Ti3Mo2Zr3C8 (P3m1)

This crystal was modelled from Ti3Mo2Si3C8 (P3m1; itself made from SiC by substitution) by replacing Si by Zr.

How was it computed?
r2SCAN: meta-GGA DFT (our DFT code), gave the structure
HSE06: hybrid DFT (our DFT code), relaxed for itself
PBEsol: plane-wave DFT (our DFT code), relaxed for itself

Computing times, on virtual CPUs of a shared AMD EPYC server
Method | k-points | One run
r2SCAN (our DFT code) | 11×11×2 | 1.7 min on 1 CPU
PBEsol (our DFT code) | 11×11×2 | 67 s on 1 CPU
SCAN (VASP) | 11×11×2 | not given
HSE06 (our DFT code) | 10×10×2 | 2.3 min on 8 CPUs
One run is the wall time to compute the 16-atom cell from scratch, at fixed geometry with those k-points, plus any analysis of its bands, orbitals and charges, which differs between methods.

The formation energy's elemental references include diamond-cubic C. HSE06 tends to make a metal's bands too wide and its moments too large, so a GGA is often nearer to measurement. The density of states is a broadened average over interpolated bands, and can be 20% or more from the value at the Fermi level itself.

What does the calculation predict?
Property | Method and value
Formation energy (eV/atom) | r2SCAN gives −0.193, HSE06 gives −0.083, PBEsol gives −0.013
Volume per atom (Å³) | r2SCAN gives 14.22, HSE06 gives 14.02, PBEsol gives 13.89
Bulk modulus (GPa) | PBEsol gives 173
Density of states within 0.4 eV of E_F (states/eV per atom) | r2SCAN gives 0.52, HSE06 gives 0.40, PBEsol gives 0.55
Shear modulus (GPa) | PBEsol gives 23

It has no band gap in r2SCAN, and the states at the Fermi level are mainly Mo d and Zr d. It has none in HSE06 either.

What is known of its stability?
At 0 K, r2SCAN finds no imaginary vibration at the zone centre.

Where are the atoms?
The crystal is trigonal (P3m1). Its primitive cell in POSCAR format:
Ti3Mo2Zr3C8
1.0
3.4728 0 0
-1.7364 3.0075 0
0 0 21.7885
C Zr Ti Mo
8 3 3 2
Direct
0.6667 0.3333 0.3318
0 0 0.22
0 0 0.843
0.3333 0.6667 0.5891
0.6667 0.3333 0.9773
0.3333 0.6667 0.0986
0.6667 0.3333 0.7321
0 0 0.4675
0.6667 0.3333 0.8765
0.6667 0.3333 0.6253
0 0 0.3677
0.3333 0.6667 0.0043
0.3333 0.6667 0.4959
0 0 0.1222
0 0 0.7555
0.6667 0.3333 0.2453